Crystal record: AuInTe2 (Pccm)

The starting structure is a calculated one from the Alexandria database (agm003082746).

Method
HSE06+D3: hybrid DFT (VASP), gave the structure
r2SCAN+D3(BJ): meta-GGA DFT (our DFT code), relaxed for itself
PET-OMat-S+D3(BJ): machine-learned potential, relaxed for itself

Computing times, on virtual CPUs of a shared AMD EPYC server
Method | k-points | One run
HSE06+D3 (VASP) | 3×2×2 | not given
r2SCAN+D3(BJ) (our DFT code) | 5×3×3 | 35 s on 1 CPU
r2SCAN+rVV10 (our DFT code) | 5×3×3 | 17 s on 1 CPU
TASK (VASP) | 5×3×3 | not given
HISS (our DFT code) | 3×2×2 | 72 s on 1 CPU
G0W0@r2SCAN (VASP) | 4×3×3 | not given
PET-OMat-S+D3(BJ) | n/a | under 1 s on 1 CPU
One run is the wall time to compute the 8-atom cell from scratch, at fixed geometry with those k-points, plus any analysis of its bands, orbitals and charges, which differs between methods. Semilocal runs correct the energies, forces and stresses of HSE06+D3 (VASP) and HISS (our DFT code) for a coarse k-mesh, and a single run's time leaves them out.

Spin-orbit coupling is left out of the properties listed below, though the crystal holds Te. HSE06+D3 (VASP): In tests on layered crystals, this functional mostly had a layer's own lattice within 1%, but put the layers 2 to 3% too far apart. The HSE06+D3 k-mesh is coarse, which can put its gap about 0.05 eV off.

Structure
data_AuInTe2
_symmetry_space_group_name_H-M 'Pccm'
_symmetry_Int_Tables_number 49
_cell_length_a 5.161
_cell_length_b 7.25
_cell_length_c 7.172
_cell_angle_alpha 90
_cell_angle_beta 90
_cell_angle_gamma 90
loop_
_atom_site_label
_atom_site_fract_x
_atom_site_fract_y
_atom_site_fract_z
In1 0 0.5 0.25
Te1 0.298 0.2853 0
Au1 0 0 0

Properties
Property | Method and value
Band gap (eV) | HSE06+D3 gives 1.39, r2SCAN+D3(BJ) gives 0.71
Formation energy (eV/atom) | r2SCAN+D3(BJ) gives −0.271, PET-OMat-S+D3(BJ) gives −0.160
Volume per atom (Å³) | HSE06+D3 gives 33.55, r2SCAN+D3(BJ) gives 32.50, PET-OMat-S+D3(BJ) gives 31.13
Bulk modulus (GPa) | PET-OMat-S+D3(BJ) gives 21

In HSE06+D3 the gap is indirect; the conduction edge is mainly In s and Te p. PBEsol+D4 in our DFT code disagrees on the band gap, giving 0.00 eV. rVV10 in the program VASP disagrees on the band gap, giving 0.20 eV.

Stability
At 0 K, rVV10 in the program VASP finds no imaginary vibration at the zone centre, though PBEsol+D4 in our DFT code finds a vibration that is very soft or unstable.